Relaxed structures: HgBa2CuO4

In HgBa2CuO4, one Cu atom in 4 was replaced by Li or Ag. All runs used one cell of 32 atoms, in which the atoms and the lattice relaxed.

Li substituting for Cu in HgBa2CuO4 (P4/mmm), 1 in 4, relaxed in PBEsol (VASP):
{"group": "I4/mmm", "cell": {"a": 7.75, "c": 19.149}, "sites": [["Ba", "16m", 0.2485, 0.2485, 0.0983], ["Cu", "2b", 0, 0, 0.5], ["Cu", "4c", 0, 0.5, 0], ["Hg", "4d", 0, 0.5, 0.25], ["Hg", "4e", 0, 0, 0.2489], ["Li", "2a", 0, 0, 0], ["O", "4e", 0, 0, 0.1448], ["O", "4e", 0, 0, 0.3527], ["O", "8g", 0, 0.5, 0.1462], ["O", "8i", 0, 0.2607, 0], ["O", "8j", 0, 0.2498, 0.5]]}

Ag substituting for Cu in HgBa2CuO4 (P4/mmm), 1 in 4, relaxed in PBEsol (VASP):
{"group": "I4/mmm", "cell": {"a": 7.857, "c": 19.148}, "sites": [["Ag", "2a", 0, 0, 0], ["Ba", "16m", 0.2481, 0.2481, 0.4016], ["Cu", "2b", 0, 0, 0.5], ["Cu", "4c", 0, 0.5, 0], ["Hg", "4d", 0, 0.5, 0.25], ["Hg", "4e", 0, 0, 0.2497], ["O", "4e", 0, 0, 0.1457], ["O", "4e", 0, 0, 0.3539], ["O", "8g", 0, 0.5, 0.146], ["O", "8i", 0, 0.2632, 0], ["O", "8j", 0, 0.2485, 0.5]]}
